Relaxed structures: Hf2MoCN2

Biaxial strain was applied to Hf2MoCN2 in the (0001) plane. Positive strain is tensile. The atoms and the rest of the lattice relaxed, so that the only stress is the imposed one.

Hf2MoCN2 (P3m1), -0.5% biaxial strain in the (0001) plane, relaxed in PBEsol (Quantum ESPRESSO):
{"group": "P3m1", "cell": {"a": 3.156, "c": 7.692}, "sites": [["C", "1b", "1/3", "2/3", 0.1767], ["Hf", "1a", 0, 0, 0.0095], ["Hf", "1b", "1/3", "2/3", 0.6552], ["Mo", "1c", "2/3", "1/3", 0.3231], ["N", "1a", 0, 0, 0.507], ["N", "1c", "2/3", "1/3", 0.8287]]}

Hf2MoCN2 (P3m1), -1% biaxial strain in the (0001) plane, relaxed in PBEsol (Quantum ESPRESSO):
{"group": "P3m1", "cell": {"a": 3.14, "c": 7.728}, "sites": [["C", "1b", "1/3", "2/3", 0.1766], ["Hf", "1a", 0, 0, 0.009], ["Hf", "1b", "1/3", "2/3", 0.6559], ["Mo", "1c", "2/3", "1/3", 0.3231], ["N", "1a", 0, 0, 0.5065], ["N", "1c", "2/3", "1/3", 0.8289]]}

Hf2MoCN2 (P3m1), -1.5% biaxial strain in the (0001) plane, relaxed in PBEsol (Quantum ESPRESSO):
{"group": "P3m1", "cell": {"a": 3.124, "c": 7.763}, "sites": [["C", "1b", "1/3", "2/3", 0.1766], ["Hf", "1a", 0, 0, 0.0085], ["Hf", "1b", "1/3", "2/3", 0.6566], ["Mo", "1c", "2/3", "1/3", 0.3231], ["N", "1a", 0, 0, 0.5059], ["N", "1c", "2/3", "1/3", 0.8293]]}

Hf2MoCN2 (P3m1), -1.5% biaxial strain in the (0001) plane, other dimensions held, relaxed in PBEsol (Quantum ESPRESSO):
{"group": "P3m1", "cell": {"a": 3.124, "c": 7.658}, "sites": [["C", "1b", "1/3", "2/3", 0.1768], ["Hf", "1a", 0, 0, 0.0087], ["Hf", "1b", "1/3", "2/3", 0.6561], ["Mo", "1c", "2/3", "1/3", 0.3245], ["N", "1a", 0, 0, 0.505], ["N", "1c", "2/3", "1/3", 0.829]]}
